Relaxed structures: Li3N

A uniaxial stress strained Li3N along [001]. Positive strain is tensile. The atoms and the rest of the lattice relaxed, so that the only stress is the imposed one.

Li3N (Pm-3m), relaxed in r2SCAN (VASP):
{"group": "Pm-3m", "cell": {"a": 3.865}, "sites": [["Li", "3c", 0, 0.5, 0.5], ["N", "1b", 0.5, 0.5, 0.5]]}

Li3N (Pm-3m), relaxed in vdW-DF-cx (VASP):
{"group": "Pm-3m", "cell": {"a": 3.915}, "sites": [["Li", "3c", 0, 0.5, 0.5], ["N", "1b", 0.5, 0.5, 0.5]]}

Li3N (Pm-3m), relaxed in BEEF-vdW (VASP):
{"group": "Pm-3m", "cell": {"a": 3.869}, "sites": [["Li", "3c", 0, 0.5, 0.5], ["N", "1b", 0.5, 0.5, 0.5]]}

Li3N (Pm-3m), -2% uniaxial strain along [001], relaxed in r2SCAN (VASP):
{"group": "P4/mmm", "cell": {"a": 3.872, "c": 3.788}, "sites": [["Li", "1c", 0.5, 0.5, 0], ["Li", "2e", 0, 0.5, 0.5], ["N", "1d", 0.5, 0.5, 0.5]]}

Li3N (Pm-3m), -2% uniaxial strain along [001], relaxed in PBEsol (Quantum ESPRESSO):
{"group": "P4/mmm", "cell": {"a": 3.856, "c": 3.775}, "sites": [["Li", "1c", 0.5, 0.5, 0], ["Li", "2e", 0, 0.5, 0.5], ["N", "1d", 0.5, 0.5, 0.5]]}

Li3N (Pm-3m), -2% uniaxial strain along [001], relaxed in vdW-DF-cx (VASP):
{"group": "P4/mmm", "cell": {"a": 3.919, "c": 3.837}, "sites": [["Li", "1c", 0.5, 0.5, 0], ["Li", "2e", 0, 0.5, 0.5], ["N", "1d", 0.5, 0.5, 0.5]]}

Li3N (Pm-3m), -2% uniaxial strain along [001], relaxed in BEEF-vdW (VASP):
{"group": "P4/mmm", "cell": {"a": 3.873, "c": 3.792}, "sites": [["Li", "1c", 0.5, 0.5, 0], ["Li", "2e", 0, 0.5, 0.5], ["N", "1d", 0.5, 0.5, 0.5]]}

Li3N (Pm-3m), -2% uniaxial strain along [001], relaxed in WC (SIESTA):
{"group": "P4/mmm", "cell": {"a": 3.897, "c": 3.815}, "sites": [["Li", "1c", 0.5, 0.5, 0], ["Li", "2e", 0, 0.5, 0.5], ["N", "1d", 0.5, 0.5, 0.5]]}

Li3N (Pm-3m), -1% uniaxial strain along [001], relaxed in r2SCAN (VASP):
{"group": "P4/mmm", "cell": {"a": 3.869, "c": 3.827}, "sites": [["Li", "1c", 0.5, 0.5, 0], ["Li", "2e", 0, 0.5, 0.5], ["N", "1d", 0.5, 0.5, 0.5]]}

Li3N (Pm-3m), -1% uniaxial strain along [001], relaxed in PBEsol (Quantum ESPRESSO):
{"group": "P4/mmm", "cell": {"a": 3.854, "c": 3.814}, "sites": [["Li", "1c", 0.5, 0.5, 0], ["Li", "2e", 0, 0.5, 0.5], ["N", "1d", 0.5, 0.5, 0.5]]}

Li3N (Pm-3m), -1% uniaxial strain along [001], relaxed in vdW-DF-cx (VASP):
{"group": "P4/mmm", "cell": {"a": 3.917, "c": 3.876}, "sites": [["Li", "1c", 0.5, 0.5, 0], ["Li", "2e", 0, 0.5, 0.5], ["N", "1d", 0.5, 0.5, 0.5]]}

Li3N (Pm-3m), -1% uniaxial strain along [001], relaxed in BEEF-vdW (VASP):
{"group": "P4/mmm", "cell": {"a": 3.871, "c": 3.831}, "sites": [["Li", "1c", 0.5, 0.5, 0], ["Li", "2e", 0, 0.5, 0.5], ["N", "1d", 0.5, 0.5, 0.5]]}

Li3N (Pm-3m), -1% uniaxial strain along [001], relaxed in WC (SIESTA):
{"group": "P4/mmm", "cell": {"a": 3.895, "c": 3.854}, "sites": [["Li", "1c", 0.5, 0.5, 0], ["Li", "2e", 0, 0.5, 0.5], ["N", "1d", 0.5, 0.5, 0.5]]}

Li3N (Pm-3m), +1% uniaxial strain along [001], relaxed in r2SCAN (VASP):
{"group": "P4/mmm", "cell": {"a": 3.866, "c": 3.904}, "sites": [["Li", "1c", 0.5, 0.5, 0], ["Li", "2e", 0, 0.5, 0.5], ["N", "1d", 0.5, 0.5, 0.5]]}

Li3N (Pm-3m), +1% uniaxial strain along [001], relaxed in PBEsol (Quantum ESPRESSO):
{"group": "P4/mmm", "cell": {"a": 3.85, "c": 3.891}, "sites": [["Li", "1c", 0.5, 0.5, 0], ["Li", "2e", 0, 0.5, 0.5], ["N", "1d", 0.5, 0.5, 0.5]]}

Li3N (Pm-3m), +1% uniaxial strain along [001], relaxed in vdW-DF-cx (VASP):
{"group": "P4/mmm", "cell": {"a": 3.913, "c": 3.954}, "sites": [["Li", "1c", 0.5, 0.5, 0], ["Li", "2e", 0, 0.5, 0.5], ["N", "1d", 0.5, 0.5, 0.5]]}

Li3N (Pm-3m), +1% uniaxial strain along [001], relaxed in BEEF-vdW (VASP):
{"group": "P4/mmm", "cell": {"a": 3.868, "c": 3.908}, "sites": [["Li", "1c", 0.5, 0.5, 0], ["Li", "2e", 0, 0.5, 0.5], ["N", "1d", 0.5, 0.5, 0.5]]}

Li3N (Pm-3m), +1% uniaxial strain along [001], relaxed in WC (SIESTA):
{"group": "P4/mmm", "cell": {"a": 3.89, "c": 3.932}, "sites": [["Li", "1c", 0.5, 0.5, 0], ["Li", "2e", 0, 0.5, 0.5], ["N", "1d", 0.5, 0.5, 0.5]]}

Li3N (Pm-3m), +2% uniaxial strain along [001], relaxed in r2SCAN (VASP):
{"group": "P4/mmm", "cell": {"a": 3.864, "c": 3.943}, "sites": [["Li", "1c", 0.5, 0.5, 0], ["Li", "2e", 0, 0.5, 0.5], ["N", "1d", 0.5, 0.5, 0.5]]}

Li3N (Pm-3m), +2% uniaxial strain along [001], relaxed in PBEsol (Quantum ESPRESSO):
{"group": "P4/mmm", "cell": {"a": 3.848, "c": 3.929}, "sites": [["Li", "1c", 0.5, 0.5, 0], ["Li", "2e", 0, 0.5, 0.5], ["N", "1d", 0.5, 0.5, 0.5]]}

Li3N (Pm-3m), +2% uniaxial strain along [001], relaxed in vdW-DF-cx (VASP):
{"group": "P4/mmm", "cell": {"a": 3.911, "c": 3.993}, "sites": [["Li", "1c", 0.5, 0.5, 0], ["Li", "2e", 0, 0.5, 0.5], ["N", "1d", 0.5, 0.5, 0.5]]}

Li3N (Pm-3m), +2% uniaxial strain along [001], relaxed in BEEF-vdW (VASP):
{"group": "P4/mmm", "cell": {"a": 3.866, "c": 3.947}, "sites": [["Li", "1c", 0.5, 0.5, 0], ["Li", "2e", 0, 0.5, 0.5], ["N", "1d", 0.5, 0.5, 0.5]]}

Li3N (Pm-3m), +2% uniaxial strain along [001], relaxed in WC (SIESTA):
{"group": "P4/mmm", "cell": {"a": 3.888, "c": 3.971}, "sites": [["Li", "1c", 0.5, 0.5, 0], ["Li", "2e", 0, 0.5, 0.5], ["N", "1d", 0.5, 0.5, 0.5]]}

Li3N (Pm-3m), +2% uniaxial strain along [001], other dimensions held, relaxed in r2SCAN (VASP):
{"group": "P4/mmm", "cell": {"a": 3.866, "c": 3.943}, "sites": [["Li", "1c", 0.5, 0.5, 0], ["Li", "2e", 0, 0.5, 0.5], ["N", "1d", 0.5, 0.5, 0.5]]}

Li3N (Pm-3m), +2% uniaxial strain along [001], other dimensions held, relaxed in PBEsol (Quantum ESPRESSO):
{"group": "P4/mmm", "cell": {"a": 3.852, "c": 3.929}, "sites": [["Li", "1c", 0.5, 0.5, 0], ["Li", "2e", 0, 0.5, 0.5], ["N", "1d", 0.5, 0.5, 0.5]]}

Li3N (Pm-3m), +2% uniaxial strain along [001], other dimensions held, relaxed in vdW-DF-cx (VASP):
{"group": "P4/mmm", "cell": {"a": 3.915, "c": 3.993}, "sites": [["Li", "1c", 0.5, 0.5, 0], ["Li", "2e", 0, 0.5, 0.5], ["N", "1d", 0.5, 0.5, 0.5]]}

Li3N (Pm-3m), +2% uniaxial strain along [001], other dimensions held, relaxed in BEEF-vdW (VASP):
{"group": "P4/mmm", "cell": {"a": 3.869, "c": 3.947}, "sites": [["Li", "1c", 0.5, 0.5, 0], ["Li", "2e", 0, 0.5, 0.5], ["N", "1d", 0.5, 0.5, 0.5]]}

Li3N (Pm-3m), +2% uniaxial strain along [001], other dimensions held, relaxed in WC (SIESTA):
{"group": "P4/mmm", "cell": {"a": 3.893, "c": 3.971}, "sites": [["Li", "1c", 0.5, 0.5, 0], ["Li", "2e", 0, 0.5, 0.5], ["N", "1d", 0.5, 0.5, 0.5]]}
